Relaxed structures: Mn2Co2Al7

Biaxial strain was applied to Mn2Co2Al7 in the (001) plane. Positive strain is tensile. Indices refer to the conventional cell of the ordered crystal (C2/m). The atoms and the rest of the lattice relaxed, so that the only stress is the imposed one.

Mn2Co2Al7 (C2/m), -2% biaxial strain in the (001) plane, spin-polarized, relaxed in r2SCAN (VASP):
{"group": "C2/m", "cell": {"a": 6.096, "b": 7.555, "c": 6.491, "beta": 103.59}, "sites": [["Al", "2c", 0, 0, 0.5], ["Al", "4i", 0.1816, 0, 0.9371], ["Al", "8j", 0.2134, 0.2982, 0.6927], ["Co", "4g", 0, 0.2928, 0], ["Mn", "4i", 0.1074, 0.5, 0.3493]]}

Mn2Co2Al7 (C2/m), -2% biaxial strain in the (001) plane, spin-polarized, relaxed in PBEsol (VASP) (doubtful: this method may have relaxed the cell to another structure than the given one):
{"group": "C2/m", "cell": {"a": 5.818, "b": 7.606, "c": 6.504, "beta": 100.76}, "sites": [["Al", "2c", 0, 0, 0.5], ["Al", "4i", 0.1974, 0, 0.9375], ["Al", "8j", 0.2148, 0.2907, 0.6982], ["Co", "4g", 0, 0.2808, 0], ["Mn", "4i", 0.1074, 0.5, 0.3774]]}

Mn2Co2Al7 (C2/m), -1% biaxial strain in the (001) plane, spin-polarized, relaxed in r2SCAN (VASP):
{"group": "C2/m", "cell": {"a": 6.158, "b": 7.632, "c": 6.459, "beta": 103.79}, "sites": [["Al", "2c", 0, 0, 0.5], ["Al", "4i", 0.183, 0, 0.9401], ["Al", "8j", 0.2114, 0.2972, 0.6917], ["Co", "4g", 0, 0.2924, 0], ["Mn", "4i", 0.1072, 0.5, 0.3481]]}

Mn2Co2Al7 (C2/m), -1% biaxial strain in the (001) plane, spin-polarized, relaxed in PBEsol (VASP) (doubtful: this method may have relaxed the cell to another structure than the given one):
{"group": "C2/m", "cell": {"a": 5.877, "b": 7.684, "c": 6.452, "beta": 100.96}, "sites": [["Al", "2c", 0, 0, 0.5], ["Al", "4i", 0.1994, 0, 0.9407], ["Al", "8j", 0.2131, 0.29, 0.6973], ["Co", "4g", 0, 0.2802, 0], ["Mn", "4i", 0.1076, 0.5, 0.3771]]}

Mn2Co2Al7 (C2/m), +1% biaxial strain in the (001) plane, spin-polarized, relaxed in r2SCAN (VASP):
{"group": "C2/m", "cell": {"a": 6.282, "b": 7.786, "c": 6.404, "beta": 104.23}, "sites": [["Al", "2c", 0, 0, 0.5], ["Al", "4i", 0.1854, 0, 0.9454], ["Al", "8j", 0.2076, 0.2953, 0.6902], ["Co", "4g", 0, 0.2922, 0], ["Mn", "4i", 0.1066, 0.5, 0.3457]]}

Mn2Co2Al7 (C2/m), +1% biaxial strain in the (001) plane, spin-polarized, relaxed in PBEsol (VASP) (doubtful: this method may have relaxed the cell to another structure than the given one):
{"group": "C2/m", "cell": {"a": 5.996, "b": 7.839, "c": 6.357, "beta": 101.36}, "sites": [["Al", "2c", 0, 0, 0.5], ["Al", "4i", 0.2028, 0, 0.9465], ["Al", "8j", 0.21, 0.2888, 0.696], ["Co", "4g", 0, 0.2794, 0], ["Mn", "4i", 0.1076, 0.5, 0.3765]]}

Mn2Co2Al7 (C2/m), +2% biaxial strain in the (001) plane, spin-polarized, relaxed in r2SCAN (VASP):
{"group": "C2/m", "cell": {"a": 6.345, "b": 7.863, "c": 6.376, "beta": 104.41}, "sites": [["Al", "2c", 0, 0, 0.5], ["Al", "4i", 0.1862, 0, 0.9481], ["Al", "8j", 0.2055, 0.2942, 0.6896], ["Co", "4g", 0, 0.2923, 0], ["Mn", "4i", 0.1066, 0.5, 0.3446]]}

Mn2Co2Al7 (C2/m), +2% biaxial strain in the (001) plane, spin-polarized, relaxed in PBEsol (VASP) (doubtful: this method may have relaxed the cell to another structure than the given one):
{"group": "C2/m", "cell": {"a": 6.055, "b": 7.917, "c": 6.312, "beta": 101.57}, "sites": [["Al", "2c", 0, 0, 0.5], ["Al", "4i", 0.2041, 0, 0.9488], ["Al", "8j", 0.2086, 0.2883, 0.6956], ["Co", "4g", 0, 0.2792, 0], ["Mn", "4i", 0.1074, 0.5, 0.3761]]}

Mn2Co2Al7 (C2/m), +2% biaxial strain in the (001) plane, other dimensions held, spin-polarized, relaxed in r2SCAN (VASP):
{"group": "C2/m", "cell": {"a": 6.345, "b": 7.863, "c": 6.437, "beta": 104.23}, "sites": [["Al", "2c", 0, 0, 0.5], ["Al", "4i", 0.186, 0, 0.9471], ["Al", "8j", 0.2067, 0.2943, 0.6904], ["Co", "4g", 0, 0.2924, 0], ["Mn", "4i", 0.1063, 0.5, 0.345]]}

Mn2Co2Al7 (C2/m), +2% biaxial strain in the (001) plane, other dimensions held, spin-polarized, relaxed in PBEsol (VASP) (doubtful: this method may have relaxed the cell to another structure than the given one):
{"group": "C2/m", "cell": {"a": 6.055, "b": 7.917, "c": 6.408, "beta": 101.37}, "sites": [["Al", "2c", 0, 0, 0.5], ["Al", "4i", 0.2035, 0, 0.9464], ["Al", "8j", 0.2096, 0.2887, 0.6963], ["Co", "4g", 0, 0.2792, 0], ["Mn", "4i", 0.1079, 0.5, 0.3778]]}
